Cubic SnV3O4F6 from first principles

The starting structure is that of PbZr3O4F6 (Fm-3m), with Zr replaced by V, and Pb replaced by Sn.

VASP relaxed the atoms and the lattice in PBE+U, with PBE PAW potentials (O, F, V_pv, Sn_d), a 520 eV cutoff, Gaussian smearing of 0.05 eV, U = 3.25 eV on V d and 4×4×4 k-points along the computed cell's own vectors. r2SCAN was run once at that geometry, with no U, from the same starting spins. The spins are collinear and spin–orbit coupling is left out, so no moment has an orbital part. An atom's moment is the part within a sphere round it, so the atoms' moments needn't add up to the cell's. In a test, such moments on V to Ni lay typically 0.2 to 0.4 μB from measured ordered moments. In a test, a search of spin orders like the one below ended with antiparallel spins for three in four known antiferromagnets, and with parallel ones for seven in eight ferromagnets.

Computing times, on virtual CPUs of a shared server
Method | k-points | Work | Runs | Total CPU time
PBE+U (VASP) | 4×4×4 | 1 cell of 28 atoms, relaxed | 5 | 25 h
r2SCAN (VASP) | 4×4×4 | 1 cell of 28 atoms, fixed geometry | 1 | 86 min
A total includes any relaxation, mostly from another method's geometry, and further runs for band edges, spin states, other properties or references, whose cells and meshes can differ.

In a metal, r2SCAN tends to overstate moments. The PBE+U formation energy is against the pure elements, each relaxed by the same method but with no U on V. It includes the fitted corrections of Wang et al. (2021) that the Materials Project uses: −0.687 eV for each O, −0.462 eV for each F and −1.700 eV for each V. In a test on known compounds, such values lay typically 0.05 eV per atom from measured enthalpies, and over 0.18 in one case of ten. It doesn't show whether the crystal is stable against other compounds.

Net spin moment of the 28-atom cell: PBE+U gives 6.47 μB, r2SCAN gives 6.33 μB
Formation energy: PBE+U gives −2.515 eV/atom
Volume: PBE+U gives 10.13 Å³ per atom

In PBE+U the state given has parallel spins, and no gap or one of under 0.1 eV. Its spins started with sizes of 3 μB on V. The crystal was first relaxed from a start with parallel spins, and two other patterns of signs were then tried at that geometry. The first state is the one given. The nearest other had antiparallel spins that don't cancel, with a net moment of 4.47 μB for this cell, and lay 9 meV per atom of V above it. So small a difference leaves the true order open. The relaxation kept the symmetry of the atoms and their starting spins. Any distortions of under 0.02 Å were then averaged out.

The crystal is cubic (Fm-3m). Its 28-atom cell in POSCAR format:
SnV3O4F6
1.0
0 5.2152 5.2152
5.2152 0 5.2152
5.2152 5.2152 0
O F V Sn
8 12 6 2
Direct
0.8844 0.3468 0.8844
0.1156 0.1156 0.6532
0.6532 0.1156 0.1156
0.1156 0.1156 0.1156
0.3468 0.8844 0.8844
0.8844 0.8844 0.8844
0.8844 0.8844 0.3468
0.1156 0.6532 0.1156
0.1674 0.8326 0.5
0.5 0.8326 0.1674
0.1674 0.5 0.5
0.5 0.5 0.8326
0.5 0.5 0.1674
0.5 0.8326 0.5
0.1674 0.5 0.8326
0.8326 0.5 0.5
0.5 0.1674 0.5
0.8326 0.5 0.1674
0.5 0.1674 0.8326
0.8326 0.1674 0.5
0.224 0.224 0.776
0.224 0.776 0.776
0.776 0.224 0.224
0.224 0.776 0.224
0.776 0.224 0.776
0.776 0.776 0.224
0.75 0.75 0.75
0.25 0.25 0.25

Spin moments in μB, in the same order of atoms:
PBE+U: −0.12 −0.12 −0.12 −0.12 −0.12 −0.12 −0.12 −0.12 −0.01 −0.01 −0.01 −0.01 −0.01 −0.01 −0.01 −0.01 −0.01 −0.01 −0.01 −0.01 1.23 1.23 1.23 1.23 1.23 1.23 0.00 0.00
r2SCAN: −0.14 −0.14 −0.14 −0.14 −0.14 −0.14 −0.14 −0.14 −0.02 −0.02 −0.02 −0.02 −0.02 −0.02 −0.02 −0.02 −0.02 −0.02 −0.02 −0.02 1.26 1.26 1.26 1.26 1.26 1.26 −0.08 −0.08